Relaxed structures: InAlB2Sb4

Biaxial strain was applied to InAlB2Sb4 in the (001) plane. Positive strain is tensile. Indices refer to the conventional cell of the ordered crystal (Cm). The atoms and the rest of the lattice relaxed, so that the only stress is the imposed one.

InAlB2Sb4 (Cm), -1% biaxial strain in the (001) plane, relaxed in PBEsol (VASP):
{"group": "Cm", "cell": {"a": 13.873, "b": 3.996, "c": 7.079, "beta": 99.1}, "sites": [["Al", "2a", 0.0029, 0.5, 0.4996], ["B", "2a", 0.2494, 0, 0.749], ["B", "2a", 0.2526, 0.5, 0.2552], ["In", "2a", 0.0067, 0, 0.0026], ["Sb", "2a", 0.1982, 0.5, 0.5677], ["Sb", "2a", 0.2076, 0, 0.0707], ["Sb", "2a", 0.4143, 0, 0.7902], ["Sb", "2a", 0.4184, 0.5, 0.315]]}

InAlB2Sb4 (Cm), -2% biaxial strain in the (001) plane, relaxed in PBEsol (VASP):
{"group": "Cm", "cell": {"a": 13.733, "b": 3.955, "c": 7.133, "beta": 98.62}, "sites": [["Al", "2a", 0.0031, 0.5, 0.4989], ["B", "2a", 0.2491, 0, 0.7496], ["B", "2a", 0.252, 0.5, 0.256], ["In", "2a", 0.0064, 0, 0.0028], ["Sb", "2a", 0.1984, 0.5, 0.5686], ["Sb", "2a", 0.2078, 0, 0.0716], ["Sb", "2a", 0.4147, 0, 0.7886], ["Sb", "2a", 0.4184, 0.5, 0.3139]]}

InAlB2Sb4 (Cm), -3% biaxial strain in the (001) plane, relaxed in PBEsol (VASP):
{"group": "Cm", "cell": {"a": 13.593, "b": 3.915, "c": 7.189, "beta": 98.13}, "sites": [["Al", "2a", 0.4966, 0, 0.5019], ["B", "2a", 0.2486, 0, 0.7429], ["B", "2a", 0.2514, 0.5, 0.2497], ["In", "2a", 0.4937, 0.5, 0.9972], ["Sb", "2a", 0.0815, 0, 0.6873], ["Sb", "2a", 0.085, 0.5, 0.2132], ["Sb", "2a", 0.2917, 0.5, 0.9273], ["Sb", "2a", 0.3014, 0, 0.4305]]}

InAlB2Sb4 (Cm), -3% biaxial strain in the (001) plane, other dimensions held, relaxed in PBEsol (VASP):
{"group": "Cm", "cell": {"a": 13.592, "b": 3.915, "c": 7.022, "beta": 99.34}, "sites": [["Al", "2a", 0.004, 0.5, 0.5], ["B", "2a", 0.2483, 0, 0.7494], ["B", "2a", 0.2513, 0.5, 0.2557], ["In", "2a", 0.0072, 0, 0.0042], ["Sb", "2a", 0.1985, 0.5, 0.5677], ["Sb", "2a", 0.2083, 0, 0.0708], ["Sb", "2a", 0.4143, 0, 0.788], ["Sb", "2a", 0.4182, 0.5, 0.3142]]}
